Relaxed structures: V2WSi2

In V2WSi2, one Si atom in 12 was replaced by Ge or As. All runs used one cell of 30 atoms, in which the atoms and the lattice relaxed.

V2WSi2 (P4/mbm), relaxed in PBEsol:
{"group": "P4/mbm", "cell": {"a": 6.436, "c": 3.191}, "sites": [["Si", "4h", 0.1306, 0.3694, 0.5], ["V", "4g", 0.1671, 0.6671, 0], ["W", "2b", 0, 0, 0.5]]}

V2WSi2 (P4/mbm), relaxed in HSE06:
{"group": "P4/mbm", "cell": {"a": 6.422, "c": 3.202}, "sites": [["Si", "4h", 0.1301, 0.3699, 0.5], ["V", "4g", 0.1684, 0.6684, 0], ["W", "2b", 0, 0, 0.5]]}

V2WSi2 (P4/mbm), relaxed in HISS:
{"group": "P4/mbm", "cell": {"a": 6.396, "c": 3.182}, "sites": [["Si", "4h", 0.1297, 0.3703, 0.5], ["V", "4g", 0.1692, 0.6692, 0], ["W", "2b", 0, 0, 0.5]]}

Ge substituting for Si in V2WSi2 (P4/mbm), 1 in 12, relaxed in r2SCAN:
{"group": "Amm2", "cell": {"a": 9.678, "b": 9.132, "c": 9.128}, "sites": [["Ge", "2a", 0, 0, 0.8685], ["Si", "2a", 0, 0, 0.1328], ["Si", "4c", 0.3325, 0, 0.8699], ["Si", "4c", 0.3341, 0, 0.13], ["Si", "4d", 0, 0.1301, 0.4994], ["Si", "8f", 0.3348, 0.1299, 0.4993], ["V", "2b", 0.5, 0, 0.3311], ["V", "2b", 0.5, 0, 0.6679], ["V", "4c", 0.1675, 0, 0.3323], ["V", "4c", 0.1686, 0, 0.6627], ["V", "4e", 0.5, 0.1675, 0.9998], ["V", "8f", 0.1683, 0.1698, 0.0043], ["W", "4d", 0, 0.2478, 0.2488], ["W", "8f", 0.3332, 0.2497, 0.7499]]}

Ge substituting for Si in V2WSi2 (P4/mbm), 1 in 12, relaxed in PBEsol:
{"group": "Amm2", "cell": {"a": 9.584, "b": 9.123, "c": 9.12}, "sites": [["Ge", "2a", 0, 0, 0.8679], ["Si", "2a", 0, 0, 0.1334], ["Si", "4c", 0.3322, 0, 0.8693], ["Si", "4c", 0.3341, 0, 0.1305], ["Si", "4d", 0, 0.1307, 0.4993], ["Si", "8f", 0.3349, 0.1305, 0.4993], ["V", "2b", 0.5, 0, 0.3317], ["V", "2b", 0.5, 0, 0.6673], ["V", "4c", 0.1676, 0, 0.3331], ["V", "4c", 0.1684, 0, 0.6621], ["V", "4e", 0.5, 0.1667, 0.9995], ["V", "8f", 0.1682, 0.1691, 0.0044], ["W", "4d", 0, 0.2479, 0.2488], ["W", "8f", 0.3333, 0.2497, 0.7499]]}

Ge substituting for Si in V2WSi2 (P4/mbm), 1 in 12, relaxed in HSE06:
{"group": "Amm2", "cell": {"a": 9.621, "b": 9.1, "c": 9.101}, "sites": [["Ge", "2a", 0, 0, 0.8685], ["Si", "2a", 0, 0, 0.1329], ["Si", "4c", 0.3327, 0, 0.8697], ["Si", "4c", 0.3343, 0, 0.1301], ["Si", "4d", 0, 0.1301, 0.4994], ["Si", "8f", 0.3346, 0.13, 0.4993], ["V", "2b", 0.5, 0, 0.3307], ["V", "2b", 0.5, 0, 0.6681], ["V", "4c", 0.1673, 0, 0.3313], ["V", "4c", 0.1684, 0, 0.6631], ["V", "4e", 0.5, 0.1679, 0.9999], ["V", "8f", 0.1681, 0.1703, 0.0045], ["W", "4d", 0, 0.2479, 0.2489], ["W", "8f", 0.3333, 0.2497, 0.7499]]}

Ge substituting for Si in V2WSi2 (P4/mbm), 1 in 12, relaxed in HISS:
{"group": "Amm2", "cell": {"a": 9.563, "b": 9.063, "c": 9.068}, "sites": [["Ge", "2a", 0, 0, 0.8692], ["Si", "2a", 0, 0, 0.1323], ["Si", "4c", 0.3334, 0, 0.8701], ["Si", "4c", 0.334, 0, 0.1297], ["Si", "4d", 0, 0.1297, 0.4996], ["Si", "8f", 0.3342, 0.1296, 0.4993], ["V", "2b", 0.5, 0, 0.3301], ["V", "2b", 0.5, 0, 0.6686], ["V", "4c", 0.1671, 0, 0.3305], ["V", "4c", 0.1683, 0, 0.6646], ["V", "4e", 0.5, 0.1691, 0.0008], ["V", "8f", 0.168, 0.1713, 0.0038], ["W", "4d", 0, 0.248, 0.249], ["W", "8f", 0.3335, 0.2497, 0.7497]]}

As substituting for Si in V2WSi2 (P4/mbm), 1 in 12, relaxed in r2SCAN:
{"group": "Amm2", "cell": {"a": 9.696, "b": 9.109, "c": 9.138}, "sites": [["As", "2a", 0, 0, 0.868], ["Si", "2a", 0, 0, 0.1361], ["Si", "4c", 0.3346, 0, 0.8698], ["Si", "4c", 0.3346, 0, 0.1301], ["Si", "4d", 0, 0.1305, 0.4987], ["Si", "8f", 0.3344, 0.1303, 0.499], ["V", "2b", 0.5, 0, 0.331], ["V", "2b", 0.5, 0, 0.6665], ["V", "4c", 0.1681, 0, 0.3331], ["V", "4c", 0.1689, 0, 0.6621], ["V", "4e", 0.5, 0.1678, 0.0005], ["V", "8f", 0.1679, 0.1673, 0.0044], ["W", "4d", 0, 0.2493, 0.2488], ["W", "8f", 0.3325, 0.2496, 0.7497]]}

As substituting for Si in V2WSi2 (P4/mbm), 1 in 12, relaxed in PBEsol:
{"group": "Amm2", "cell": {"a": 9.593, "b": 9.102, "c": 9.134}, "sites": [["As", "2a", 0, 0, 0.8672], ["Si", "2a", 0, 0, 0.1364], ["Si", "4c", 0.3344, 0, 0.1307], ["Si", "4c", 0.3345, 0, 0.8693], ["Si", "4d", 0, 0.1311, 0.4988], ["Si", "8f", 0.3343, 0.131, 0.4991], ["V", "2b", 0.5, 0, 0.3318], ["V", "2b", 0.5, 0, 0.6659], ["V", "4c", 0.168, 0, 0.3339], ["V", "4c", 0.1687, 0, 0.662], ["V", "4e", 0.5, 0.1672, 0.0004], ["V", "8f", 0.1675, 0.1664, 0.0039], ["W", "4d", 0, 0.2491, 0.2489], ["W", "8f", 0.3325, 0.2496, 0.7497]]}

As substituting for Si in V2WSi2 (P4/mbm), 1 in 12, relaxed in HSE06:
{"group": "Amm2", "cell": {"a": 9.625, "b": 9.082, "c": 9.111}, "sites": [["As", "2a", 0, 0, 0.8685], ["Si", "2a", 0, 0, 0.1362], ["Si", "4c", 0.3345, 0, 0.8696], ["Si", "4c", 0.3345, 0, 0.13], ["Si", "4d", 0, 0.1306, 0.4986], ["Si", "8f", 0.334, 0.1304, 0.4991], ["V", "2b", 0.5, 0, 0.3305], ["V", "2b", 0.5, 0, 0.6668], ["V", "4c", 0.1679, 0, 0.3319], ["V", "4c", 0.1683, 0, 0.6624], ["V", "4e", 0.5, 0.1682, 0.0008], ["V", "8f", 0.1675, 0.1676, 0.0043], ["W", "4d", 0, 0.2499, 0.2494], ["W", "8f", 0.3325, 0.2497, 0.7497]]}

As substituting for Si in V2WSi2 (P4/mbm), 1 in 12, relaxed in HISS:
{"group": "Amm2", "cell": {"a": 9.565, "b": 9.048, "c": 9.076}, "sites": [["As", "2a", 0, 0, 0.8693], ["Si", "2a", 0, 0, 0.1361], ["Si", "4c", 0.3345, 0, 0.8697], ["Si", "4c", 0.3353, 0, 0.1297], ["Si", "4d", 0, 0.1303, 0.4984], ["Si", "8f", 0.3337, 0.1302, 0.4992], ["V", "2b", 0.5, 0, 0.3307], ["V", "2b", 0.5, 0, 0.6673], ["V", "4c", 0.1678, 0, 0.663], ["V", "4c", 0.1679, 0, 0.3306], ["V", "4e", 0.5, 0.1688, 0.9997], ["V", "8f", 0.1674, 0.1682, 0.0048], ["W", "4d", 0, 0.2496, 0.7495], ["W", "8f", 0.3327, 0.2497, 0.7498]]}
